Crystal record: MnAu6Ag2 (C2/m)

The starting structure is a calculated one from the Alexandria database (agm003489366).

r2SCAN: meta-GGA DFT (our DFT code), gave the structure
PBEsol: plane-wave DFT (our DFT code), relaxed for itself
PET-OMat-S: machine-learned potential, relaxed for itself

Computing times, on virtual CPUs of a shared AMD EPYC server
Method | k-points | One run
r2SCAN (our DFT code) | 9×9×4 | 2 min on 2 CPUs
r2SCAN (VASP) | 9×9×4 | not given
PBEsol (our DFT code) | 9×9×4 | 2.9 min on 2 CPUs
MGGAC (VASP) | 9×9×4 | not given
r2SCAN+rVV10 (our DFT code) | 9×9×4 | 77 s on 2 CPUs
HSE06 (our DFT code) | 9×9×4 | 2.2 min on 16 CPUs
PET-OMat-S | n/a | under 1 s on 1 CPU
PBEsol+DMFT (w2dynamics) | 10×10×4 | not given
One run is the wall time to compute the 9-atom cell from scratch, at fixed geometry with those k-points, plus any analysis of its bands, orbitals and charges, which differs between methods. DMFT's k-points and times are for primitive cells, which can have fewer atoms, and one run covers its bands and all the iterations of its loop.

The formation energy's elemental references include antiferromagnetic fcc Mn. The density of states is a broadened average over interpolated bands, and can be 20% or more from the value at the Fermi level itself. Bulk MnAu6Ag2 was computed with parallel spins. At its relaxed geometry under PBEsol, the lower of two antiparallel starts ends about 25 meV per magnetic atom higher, and no other order was tried.

The crystal is monoclinic (C2/m). Its primitive cell in extended XYZ format, in Å:
9
Lattice="1.4648 -2.0253 4.3627 1.4648 2.0253 4.3627 -8.7546 0 0.0443" pbc="T T T"
Mn 0 0 0
Ag -2.928 0 2.933
Ag -2.897 0 5.837
Au -5.856 0 0.05
Au 0.031 0 8.72
Au 0.025 0 2.897
Au -5.85 0 5.872
Au -5.845 0 2.994
Au 0.02 0 5.776

At 0 K, PBEsol finds no imaginary vibration at the zone centre.

Property | Method and value
Formation energy (eV/atom) | r2SCAN gives −0.147, PBEsol gives −0.051, PET-OMat-S gives −0.087
Spin moment per atom (μB) | r2SCAN gives 0.49, PBEsol gives 0.47
Volume per atom (Å³) | r2SCAN gives 17.22, PBEsol gives 16.60, PET-OMat-S gives 17.55
Bulk modulus (GPa) | PBEsol gives 154, PET-OMat-S gives 118
Density of states at E_F (states/eV per atom) | r2SCAN gives 0.27, PBEsol gives 0.30

It has no band gap in r2SCAN. It has none in HSE06 either. Dynamical mean-field theory (PBEsol+DMFT in w2dynamics; U = 6 eV and J = 0.76 eV on Mn d) describes the paramagnet at 600 K. Such results depend on U and J. The paramagnet is a metal whose carriers scatter strongly off the large moments of Mn, so no mass enhancement is given. It has unscreened d moments of up to 3.9 μB.